Crystal record: SnHg4Se2Te3 (Cm)

This crystal was built from SnGe4Se2Te3 (Cm; itself made from GeTe by substitution) by replacing Ge by Hg.

PBEsol: plane-wave DFT (our DFT code), gave the structure
HSE06: hybrid DFT (VASP), at the PBEsol geometry
PET-MAD-S 1.6: machine-learned potential, relaxed for itself

Computing times, on virtual CPUs of a shared AMD EPYC server
Method | k-points | One run
PBEsol (our DFT code) | 9×9×2 | 2.4 min on 1 CPU
r2SCAN (our DFT code) | 9×9×2 | 86 s on 2 CPUs
TASK (VASP) | 9×9×2 | not given
HSE06 (VASP) | 8×8×2 | not given
PET-MAD-S 1.6 | n/a | under 1 s on 1 CPU
One run is the wall time to compute the 10-atom cell from scratch, at fixed geometry with those k-points, plus any analysis of its bands, orbitals and charges, which differs between methods. HSE06 (VASP) takes its exact exchange from every second k-point along each axis.

An atom moved by 1.8 Å as the cell relaxed, so its bonds may not be those that it was built with. The cell's proportions changed by 31% as it relaxed. A machine-learned potential finds that this structure, once disturbed, distorts and gains at least 46 meV per atom. The relaxed crystal lies within 0.1 Å of the higher symmetry R3m. In a test of crystals so near a higher symmetry, about one in twenty had stopped over 1 meV per atom short of its minimum. HSE06 tends to make a metal's bands too wide and its moments too large, so a GGA is often nearer to measurement. The density of states is a broadened average over interpolated bands, and can be 20% or more from the value at the Fermi level itself.

data_SnHg4Se2Te3
_symmetry_space_group_name_H-M 'Cm'
_symmetry_Int_Tables_number 8
_cell_length_a 7.496
_cell_length_b 4.324
_cell_length_c 17.895
_cell_angle_alpha 90
_cell_angle_beta 97.89
_cell_angle_gamma 90
loop_
_atom_site_label
_atom_site_fract_x
_atom_site_fract_y
_atom_site_fract_z
Hg1 0.084 0 0.9977
Hg2 0.6129 0 0.5886
Hg3 0.2115 0 0.3827
Hg4 0.8117 0 0.1824
Se1 0.2601 0 0.5305
Se2 0.8607 0 0.3295
Sn1 0.3522 0 0.8005
Te1 0.7205 0 0.9051
Te2 0.9876 0 0.7039
Te3 0.4518 0 0.0999

Formation energy (eV/atom): PBEsol gives −0.153, PET-MAD-S 1.6 gives −0.180
Volume per atom (Å³): PBEsol gives 28.73, PET-MAD-S 1.6 gives 30.52
Bulk modulus (GPa): PBEsol gives 50
Density of states at E_F (states/eV per atom): PBEsol gives 0.22, HSE06 gives 0.15

It has no band gap in PBEsol. It has none in HSE06 either.

At 0 K, PBEsol finds no imaginary vibration at the zone centre, though r2SCAN in our DFT code finds it unstable, with imaginary vibration at the zone centre (down to 38i cm⁻¹).